Relaxed structures: Cu2ZnGeTe4

In Cu2ZnGeTe4, one Cu atom in 8 (site 2 of 2) was replaced by Na, Sc or Re. All runs used one cell of 32 atoms, in which the atoms and the lattice relaxed.

Cu2ZnGeTe4 (I-4), relaxed in PBE0+SOC:
{"group": "I-4", "cell": {"a": 6.053, "c": 12.017}, "sites": [["Cu", "2a", 0, 0, 0], ["Cu", "2d", 0, 0.5, 0.75], ["Ge", "2c", 0, 0.5, 0.25], ["Te", "8g", 0.2441, 0.246, 0.8753], ["Zn", "2b", 0, 0, 0.5]]}

Na substituting for Cu (site 2 of 2) in Cu2ZnGeTe4 (I-4), 1 in 8, relaxed in r2SCAN:
{"group": "I-4", "cell": {"a": 8.642, "c": 23.956}, "sites": [["Cu", "2a", 0, 0, 0], ["Cu", "2b", 0, 0, 0.5], ["Cu", "2c", 0, 0.5, 0.25], ["Cu", "8g", 0.2402, 0.2522, 0.1228], ["Ge", "4e", 0, 0, 0.2523], ["Ge", "4f", 0, 0.5, 0.5032], ["Na", "2d", 0, 0.5, 0.75], ["Te", "8g", 0.0044, 0.7566, 0.9359], ["Te", "8g", 0.0054, 0.2539, 0.188], ["Te", "8g", 0.0063, 0.2333, 0.6787], ["Te", "8g", 0.0068, 0.7487, 0.4396], ["Zn", "8g", 0.2433, 0.7449, 0.1233]]}

Na substituting for Cu (site 2 of 2) in Cu2ZnGeTe4 (I-4), 1 in 8, relaxed in PBEsol:
{"group": "I-4", "cell": {"a": 8.576, "c": 23.776}, "sites": [["Cu", "2a", 0, 0, 0], ["Cu", "2b", 0, 0, 0.5], ["Cu", "2c", 0, 0.5, 0.25], ["Cu", "8g", 0.2393, 0.2523, 0.1226], ["Ge", "4e", 0, 0, 0.2524], ["Ge", "4f", 0, 0.5, 0.5035], ["Na", "2d", 0, 0.5, 0.75], ["Te", "8g", 0.005, 0.7594, 0.9357], ["Te", "8g", 0.0059, 0.2565, 0.1878], ["Te", "8g", 0.0072, 0.2342, 0.6776], ["Te", "8g", 0.0077, 0.7508, 0.4395], ["Zn", "8g", 0.2427, 0.7446, 0.123]]}

Na substituting for Cu (site 2 of 2) in Cu2ZnGeTe4 (I-4), 1 in 8, relaxed in PBE0+SOC:
{"group": "I-4", "cell": {"a": 8.685, "c": 23.995}, "sites": [["Cu", "2a", 0, 0, 0], ["Cu", "2b", 0, 0, 0.5], ["Cu", "2c", 0, 0.5, 0.25], ["Cu", "8g", 0.2408, 0.2515, 0.1231], ["Ge", "4e", 0, 0, 0.2522], ["Ge", "4f", 0, 0.5, 0.5027], ["Na", "2d", 0, 0.5, 0.75], ["Te", "8g", 0.0034, 0.7523, 0.9365], ["Te", "8g", 0.0045, 0.2496, 0.1886], ["Te", "8g", 0.0052, 0.2312, 0.6796], ["Te", "8g", 0.0056, 0.7457, 0.4396], ["Zn", "8g", 0.2434, 0.7456, 0.1235]]}

Na substituting for Cu (site 2 of 2) in Cu2ZnGeTe4 (I-4), 1 in 8, relaxed in HSE06:
{"group": "I-4", "cell": {"a": 8.692, "c": 23.973}, "sites": [["Cu", "2a", 0, 0, 0], ["Cu", "2b", 0, 0, 0.5], ["Cu", "2c", 0, 0.5, 0.25], ["Cu", "8g", 0.2408, 0.2515, 0.1231], ["Ge", "4e", 0, 0, 0.2523], ["Ge", "4f", 0, 0.5, 0.5026], ["Na", "2d", 0, 0.5, 0.75], ["Te", "8g", 0.0035, 0.7521, 0.9365], ["Te", "8g", 0.0046, 0.2494, 0.1886], ["Te", "8g", 0.0053, 0.2311, 0.6796], ["Te", "8g", 0.0057, 0.7456, 0.4396], ["Zn", "8g", 0.2434, 0.7456, 0.1235]]}

Sc substituting for Cu (site 2 of 2) in Cu2ZnGeTe4 (I-4), 1 in 8, relaxed in r2SCAN:
{"group": "I-4", "cell": {"a": 8.618, "c": 24.291}, "sites": [["Cu", "2a", 0, 0, 0], ["Cu", "2b", 0, 0, 0.5], ["Cu", "2c", 0, 0.5, 0.25], ["Cu", "8g", 0.2419, 0.2509, 0.1222], ["Ge", "4e", 0, 0, 0.2475], ["Ge", "4f", 0, 0.5, 0.5014], ["Sc", "2d", 0, 0.5, 0.75], ["Te", "8g", 0.0035, 0.2452, 0.6797], ["Te", "8g", 0.006, 0.2634, 0.1855], ["Te", "8g", 0.0062, 0.7544, 0.439], ["Te", "8g", 0.0064, 0.7581, 0.9377], ["Zn", "8g", 0.2382, 0.7489, 0.1211]]}

Sc substituting for Cu (site 2 of 2) in Cu2ZnGeTe4 (I-4), 1 in 8, relaxed in PBEsol:
{"group": "I-4", "cell": {"a": 8.549, "c": 24.06}, "sites": [["Cu", "2a", 0, 0, 0], ["Cu", "2b", 0, 0, 0.5], ["Cu", "2c", 0, 0.5, 0.25], ["Cu", "8g", 0.2425, 0.2513, 0.1224], ["Ge", "4e", 0, 0, 0.2475], ["Ge", "4f", 0, 0.5, 0.5014], ["Sc", "2d", 0, 0.5, 0.75], ["Te", "8g", 0.004, 0.2455, 0.6794], ["Te", "8g", 0.0067, 0.7566, 0.4386], ["Te", "8g", 0.0068, 0.2649, 0.1854], ["Te", "8g", 0.0074, 0.7604, 0.9373], ["Zn", "8g", 0.2384, 0.7491, 0.1212]]}

Sc substituting for Cu (site 2 of 2) in Cu2ZnGeTe4 (I-4), 1 in 8, relaxed in HSE06:
{"group": "I-4", "cell": {"a": 8.641, "c": 24.408}, "sites": [["Cu", "2a", 0, 0, 0], ["Cu", "2b", 0, 0, 0.5], ["Cu", "2c", 0, 0.5, 0.25], ["Cu", "8g", 0.241, 0.2497, 0.1223], ["Ge", "4e", 0, 0, 0.2494], ["Ge", "4f", 0, 0.5, 0.5005], ["Sc", "2d", 0, 0.5, 0.75], ["Te", "8g", 0.003, 0.2484, 0.6799], ["Te", "8g", 0.0048, 0.2572, 0.1863], ["Te", "8g", 0.0049, 0.75, 0.4389], ["Te", "8g", 0.0057, 0.7523, 0.9389], ["Zn", "8g", 0.2382, 0.7509, 0.1216]]}

Re substituting for Cu (site 2 of 2) in Cu2ZnGeTe4 (I-4), 1 in 8, relaxed in r2SCAN:
{"group": "I-4", "cell": {"a": 8.568, "c": 24.12}, "sites": [["Cu", "2a", 0, 0, 0], ["Cu", "2b", 0, 0, 0.5], ["Cu", "2c", 0, 0.5, 0.25], ["Cu", "8g", 0.2444, 0.2491, 0.1231], ["Ge", "4e", 0, 0, 0.2511], ["Ge", "4f", 0, 0.5, 0.001], ["Re", "2d", 0, 0.5, 0.75], ["Te", "8g", 0.0043, 0.7576, 0.4367], ["Te", "8g", 0.0056, 0.255, 0.1869], ["Te", "8g", 0.0067, 0.7562, 0.9383], ["Te", "8g", 0.008, 0.2688, 0.6841], ["Zn", "8g", 0.2438, 0.7535, 0.1237]]}

Re substituting for Cu (site 2 of 2) in Cu2ZnGeTe4 (I-4), 1 in 8, relaxed in PBEsol:
{"group": "I-4", "cell": {"a": 8.499, "c": 23.943}, "sites": [["Cu", "2a", 0, 0, 0], ["Cu", "2b", 0, 0, 0.5], ["Cu", "2c", 0, 0.5, 0.25], ["Cu", "8g", 0.2437, 0.2499, 0.1229], ["Ge", "4e", 0, 0, 0.2516], ["Ge", "4f", 0, 0.5, 0.0007], ["Re", "2d", 0, 0.5, 0.75], ["Te", "8g", 0.0046, 0.7598, 0.4365], ["Te", "8g", 0.0066, 0.2568, 0.187], ["Te", "8g", 0.0072, 0.7587, 0.9377], ["Te", "8g", 0.0092, 0.2693, 0.6837], ["Zn", "8g", 0.2435, 0.7528, 0.1237]]}

Re substituting for Cu (site 2 of 2) in Cu2ZnGeTe4 (I-4), 1 in 8, relaxed in HSE06:
{"group": "I-4", "cell": {"a": 8.595, "c": 24.2}, "sites": [["Cu", "2a", 0, 0, 0], ["Cu", "2b", 0, 0, 0.5], ["Cu", "2c", 0, 0.5, 0.25], ["Cu", "8g", 0.2437, 0.2478, 0.1238], ["Ge", "4e", 0, 0, 0.2508], ["Ge", "4f", 0, 0.5, 0.0013], ["Re", "2d", 0, 0.5, 0.75], ["Te", "8g", 0.0034, 0.2518, 0.1871], ["Te", "8g", 0.0043, 0.7527, 0.4369], ["Te", "8g", 0.0063, 0.7507, 0.9391], ["Te", "8g", 0.0068, 0.2671, 0.6849], ["Zn", "8g", 0.245, 0.7541, 0.1238]]}
